Relaxed structures: HfTiO4

The amount of Bi in HfTiO4 was varied, by putting it in place of one Ti atom in cells of 36 and 24 atoms. In each cell the atoms and the lattice relaxed.

Bi substituting for Ti in HfTiO4 (P2/c), 16.7% Bi, spin-polarized, relaxed in PBEsol:
36
Lattice="5.5242 5.513 -0.0044 2.7644 -5.5108 -5.1517 -2.7628 5.5183 -5.1593" pbc="T T T"
O 0.67 -0.702 -9.445
Ti 2.125 3.431 -9.122
Hf 4.783 6.25 -9.118
O 0.737 2.134 -8.716
O 3.414 4.8 -8.654
O 2.218 3.411 -7.14
O 4.748 6.221 -7.043
O 2.02 -2.097 -6.912
O 4.866 0.744 -6.909
Ti 6.165 2.137 -6.468
Hf 3.466 4.81 -6.471
Hf 3.503 -0.748 -6.436
Bi 0.703 2.111 -6.432
O 7.517 0.761 -6.036
O 2.031 6.209 -5.986
O 2.116 0.617 -5.853
O 4.884 3.435 -5.948
O -0.76 3.509 -5.762
O 6.121 2.137 -4.404
O 0.712 7.628 -4.433
O 3.543 -0.744 -4.317
O 3.491 4.771 -4.349
O 0.641 2.112 -4.148
Ti 4.83 3.416 -3.851
Hf 2.071 6.215 -3.864
Hf 2.115 0.668 -3.779
Ti -0.736 3.457 -3.781
O 0.672 -0.772 -3.364
O 0.623 4.822 -3.378
O 3.518 2.099 -3.345
O 3.438 7.662 -3.337
O 4.804 3.383 -1.792
O 2.131 0.708 -1.701
Hf 0.632 -0.671 -1.267
Ti 3.497 2.066 -1.282
O 2.154 3.381 -0.835

Bi substituting for Ti in HfTiO4 (P2/c), 25% Bi, spin-polarized, relaxed in PBEsol:
24
Lattice="2.7399 0 5.177 -5.5503 5.5519 0.0373 -5.5503 -5.5519 0.0373" pbc="T T T"
O -4.844 -0.734 0.8
O -7.655 2.107 0.792
O -2.154 2.131 1.002
O -4.824 4.792 0.962
Ti -3.438 -2.115 1.19
Hf -0.703 0.647 1.304
Hf -6.253 0.697 1.341
Ti -3.517 3.437 1.455
O -4.802 -3.421 1.643
O -2.131 -0.76 1.682
O -7.662 -0.734 1.882
O -4.851 2.107 1.889
O -3.42 -2.026 3.2
O -0.755 0.663 3.359
O -6.219 0.74 3.471
O -3.538 3.431 3.456
Bi -4.883 -3.371 3.929
Hf -2.116 -0.693 3.901
Ti -4.883 2.091 3.929
Hf -7.65 -0.693 3.958
O -0.677 -2.121 4.365
O -3.547 0.74 4.388
O -3.461 -4.889 4.462
O -6.346 -2.026 4.658
